Relaxed structures: BaSrHf2O6

In BaSrHf2O6, a fraction x of the Sr atoms was replaced by Sn. Every composition used one cell of 20 atoms with 2 of these sites, and the atoms and the lattice relaxed.

Ba2SrSnHf4O12 (I4/mmm), unstable to distortion according to a learned potential, relaxed in r2SCAN (VASP):
{"group": "I4/mmm", "cell": {"a": 5.847, "c": 16.533}, "sites": [["Ba", "4e", 0, 0, 0.2493], ["Hf", "8g", 0, 0.5, 0.1233], ["O", "4c", 0, 0.5, 0], ["O", "4d", 0, 0.5, 0.25], ["O", "16m", 0.2486, 0.2486, 0.3773], ["Sn", "2a", 0, 0, 0], ["Sr", "2b", 0, 0, 0.5]]}
